Trigonal MoSiC2 from first principles

The starting structure is that of SiC (F-43m), with half of the Si replaced by Mo in one ordered arrangement.

How was it computed?
VASP relaxed the cell in PBEsol, with PBE PAW potentials (C, Si, Mo_sv), a 520 eV cutoff, Gaussian smearing of 0.1 eV. A copy was also relaxed with the machine-learned potential PET-OMat-S.

Computing times, on virtual CPUs of a shared server
Method | k-points | One run
PBEsol (VASP) | 13×13×13 | not given
MS2 (GPAW) | 13×13×13 | 7.1 min on 4 CPUs
PET-OMat-S | n/a | under 1 s on 1 CPU
One run is the wall time to compute the 4-atom cell from scratch, at fixed geometry with those k-points, plus any analysis of its bands, orbitals and charges, which differs between methods.

The density of states is a broadened average over interpolated bands, and can be 20% or more from the value at the Fermi level itself. The formation energy's elemental references include diamond-cubic C. The Fermi velocity is from interpolated bands, which at times puts it 10 to 20% too low.

Where are the atoms?
The crystal is trigonal (R3m). Its primitive cell in fractional coordinates:
a, b, c = 3.091, 3.091, 5.831 Å; α, β, γ = 105.37°, 105.37°, 60°
C 0.9904 0.9904 0.9711
C 0.5069 0.5069 0.5206
Si 0.8733 0.8733 0.6199
Mo 0.3795 0.3795 0.1384

What does the calculation predict?
Property | PBEsol | PET-OMat-S
Formation energy (eV/atom) | 0.280 | 0.255
Volume per atom (Å³) | 11.48 | 11.63
Bulk modulus (GPa) | n/a | 202
Density of states at E_F (states/eV per atom) | 0.39 | n/a
Mean Fermi velocity (10⁵ m/s) | 3.1 | n/a

It has no band gap in PBEsol, and the states at the Fermi level are mainly Mo d.

What is known of its stability?
At 0 K, PET-OMat-S finds no imaginary vibration in a supercell of 16 atoms. In PBEsol it is unstable against its elements.